Ca4Hf3ZrTe12 (P-1)

This crystal was modelled from BaHfTe3 (Pnma; itself made from BaZrS3 by substitution) by replacing Ba by Ca, then replacing 25% of the Hf by Zr in an ordered pattern.

Method
Structure relaxed by PBEsol in the program Quantum ESPRESSO. Also run on that structure: the hybrid HSE06 (VASP). Relaxed separately: the machine-learned potential PET-MAD-S 1.6.

Computing times, on virtual CPUs of a shared server
Method | k-points | One run
PBEsol (Quantum ESPRESSO) | 3×2×3 | 6 min on 8 CPUs
r2SCAN (VASP) | 3×2×3 | not given
HSE06 (VASP) | 2×1×2 | not given
PET-MAD-S 1.6 | n/a | under 1 s on 1 CPU
One run is the wall time to compute the 20-atom cell from scratch, at fixed geometry with those k-points, plus any analysis of its bands, orbitals and charges, which differs between methods.

Spin-orbit coupling is left out of the properties listed below, though the crystal holds Te.

Structure
The crystal is triclinic (P-1). Its primitive cell in POSCAR format:
Ca4Hf3ZrTe12
1.0
7.8004 0.0046 0.0022
0.0063 10.6314 0.0011
0.002 0.0008 7.159
Te Ca Zr Hf
12 4 1 3
Direct
0.977 0.2509 0.6432
0.5239 0.7498 0.1434
0.4761 0.2502 0.8566
0.023 0.7491 0.3568
0.1772 0.9358 0.8379
0.3247 0.0646 0.3368
0.677 0.5653 0.6639
0.8228 0.4346 0.1639
0.8228 0.0642 0.1621
0.6753 0.9354 0.6632
0.323 0.4347 0.3361
0.1772 0.5654 0.8361
0.1216 0.2493 0.0516
0.3776 0.7502 0.5512
0.6224 0.2498 0.4488
0.8784 0.7507 0.9484
0 0 0.5
0.5 0 0
0.5 0.5 0
0 0.5 0.5

Stability
At 0 K, PET-MAD-S 1.6 finds no imaginary vibration in a supercell of 80 atoms.

Properties
Method | Band gap (eV) | Formation energy (eV/atom) | Volume per atom (Å³) | Bulk modulus (GPa)
PBEsol | 0.18 | −1.073 | 29.68 | n/a
HSE06 | 0.63 | n/a | n/a | n/a
PET-MAD-S 1.6 | n/a | −1.281 | 31.08 | 45

The PBEsol gap is so narrow that the bands may be crossed or inverted.